Relaxed structures: Ta5WRu4

Films of Ta5WRu4 with (110) faces were cut to different thicknesses. Each has the bulk's composition, and bare surfaces. The in-plane lattice was held at the bulk's, and all atoms relaxed.

Ta5WRu4 (P4/mmm), relaxed in r2SCAN+D3(BJ):
{"group": "P4/mmm", "cell": {"a": 3.183, "c": 15.549}, "sites": [["Ru", "2h", 0.5, 0.5, 0.0986], ["Ru", "2h", 0.5, 0.5, 0.2943], ["Ta", "1a", 0, 0, 0], ["Ta", "2g", 0, 0, 0.197], ["Ta", "2g", 0, 0, 0.3995], ["W", "1d", 0.5, 0.5, 0.5]]}

The (110) surface of Ta5WRu4 (P4/mmm), 4.5 Å film, relaxed in r2SCAN:
20
Lattice="15.6035 0 0 0 4.5203 0 0 0 15.2509" pbc="T T F"
Ta 0 2.26 6.539
Ta 3.12 2.26 6.548
Ta 6.249 2.26 6.55
Ta 9.355 2.26 6.55
Ta 12.483 2.26 6.548
W 7.802 0 6.584
Ru 1.527 0 6.675
Ru 4.598 0 6.667
Ru 11.005 0 6.667
Ru 14.076 0 6.675
Ru 1.527 2.26 8.576
Ru 4.598 2.26 8.584
Ru 11.005 2.26 8.584
Ru 14.076 2.26 8.576
Ta 0 0 8.712
Ta 3.12 0 8.702
Ta 6.249 0 8.701
Ta 9.355 0 8.701
Ta 12.483 0 8.702
W 7.802 2.26 8.667

The (110) surface of Ta5WRu4 (P4/mmm), 4.5 Å film, relaxed in PBEsol:
20
Lattice="15.4918 0 0 0 4.5019 0 0 0 15.2509" pbc="T T F"
Ta 0 2.251 6.539
W 7.746 0 6.585
Ta 3.098 2.251 6.551
Ta 6.202 2.251 6.559
Ta 9.29 2.251 6.559
Ta 12.393 2.251 6.551
Ru 1.514 0 6.676
Ru 4.564 0 6.668
Ru 10.928 0 6.668
Ru 13.978 0 6.676
Ru 1.514 2.251 8.575
Ru 4.564 2.251 8.583
Ru 10.928 2.251 8.583
Ru 13.978 2.251 8.575
Ta 0 0 8.712
Ta 3.098 0 8.7
Ta 6.202 0 8.692
Ta 9.29 0 8.692
Ta 12.393 0 8.7
W 7.746 2.251 8.666

The (110) surface of Ta5WRu4 (P4/mmm), 6.8 Å film, relaxed in r2SCAN:
30
Lattice="15.6035 0 0 0 4.5203 0 0 0 17.5018" pbc="T T F"
W 7.802 0 6.527
Ta 0 2.26 6.475
Ta 3.113 2.26 6.479
Ta 6.233 2.26 6.514
Ta 9.37 2.26 6.514
Ta 12.491 2.26 6.479
Ru 1.537 0 6.686
Ru 4.605 0 6.678
Ru 10.998 0 6.678
Ru 14.067 0 6.686
Ta 0 0 8.751
Ta 3.098 0 8.751
Ta 6.222 0 8.751
Ta 9.381 0 8.751
Ta 12.506 0 8.751
Ru 1.519 2.26 8.751
Ru 4.564 2.26 8.751
W 7.802 2.26 8.751
Ru 11.039 2.26 8.751
Ru 14.085 2.26 8.751
Ru 1.537 0 10.816
Ru 4.605 0 10.823
Ru 10.998 0 10.823
Ru 14.067 0 10.816
W 7.802 0 10.975
Ta 0 2.26 11.027
Ta 3.113 2.26 11.023
Ta 6.233 2.26 10.988
Ta 9.37 2.26 10.988
Ta 12.491 2.26 11.023

The (110) surface of Ta5WRu4 (P4/mmm), 6.8 Å film, relaxed in PBEsol:
30
Lattice="15.4918 0 0 0 4.5019 0 0 0 17.5018" pbc="T T F"
W 7.746 0 6.535
Ta 0 2.251 6.49
Ta 3.082 2.251 6.494
Ta 6.185 2.251 6.533
Ta 9.307 2.251 6.533
Ta 12.41 2.251 6.494
Ru 1.529 0 6.686
Ru 4.576 0 6.68
Ru 10.916 0 6.68
Ru 13.963 0 6.686
Ta 0 0 8.751
Ta 3.075 0 8.751
Ta 6.177 0 8.751
Ta 9.315 0 8.751
Ta 12.417 0 8.751
Ru 1.511 2.251 8.751
Ru 4.537 2.251 8.751
W 7.746 2.251 8.751
Ru 10.954 2.251 8.751
Ru 13.981 2.251 8.751
Ru 1.529 0 10.816
Ru 4.576 0 10.821
Ru 10.916 0 10.821
Ru 13.963 0 10.816
W 7.746 0 10.967
Ta 0 2.251 11.011
Ta 3.082 2.251 11.008
Ta 6.185 2.251 10.969
Ta 9.307 2.251 10.969
Ta 12.41 2.251 11.008

The (110) surface of Ta5WRu4 (P4/mmm), 9.0 Å film, relaxed in r2SCAN+D3(BJ):
40
Lattice="15.5486 0 0 0 4.5018 0 0 0 19.7528" pbc="T T F"
W 7.774 0 6.519
Ta 0 2.251 6.469
Ta 3.085 2.251 6.475
Ta 6.209 2.251 6.515
Ta 9.34 2.251 6.515
Ta 12.463 2.251 6.475
Ru 1.531 0 6.7
Ru 4.577 0 6.682
Ru 10.972 0 6.682
Ru 14.018 0 6.7
Ta 0 0 8.718
Ta 3.103 0 8.718
Ta 6.211 0 8.712
Ta 9.338 0 8.712
Ta 12.446 0 8.718
W 7.774 2.251 8.735
Ru 1.524 2.251 8.759
Ru 4.567 2.251 8.77
Ru 10.981 2.251 8.77
Ru 14.024 2.251 8.759
Ru 1.524 0 10.994
Ru 4.567 0 10.983
W 7.774 0 11.018
Ru 10.981 0 10.983
Ru 14.024 0 10.994
Ta 0 2.251 11.035
Ta 3.103 2.251 11.035
Ta 6.211 2.251 11.041
Ta 9.338 2.251 11.041
Ta 12.446 2.251 11.035
Ru 1.531 2.251 13.053
Ru 4.577 2.251 13.071
Ru 10.972 2.251 13.071
Ru 14.018 2.251 13.053
Ta 6.209 0 13.237
Ta 9.34 0 13.237
W 7.774 2.251 13.234
Ta 0 0 13.283
Ta 3.085 0 13.277
Ta 12.463 0 13.277
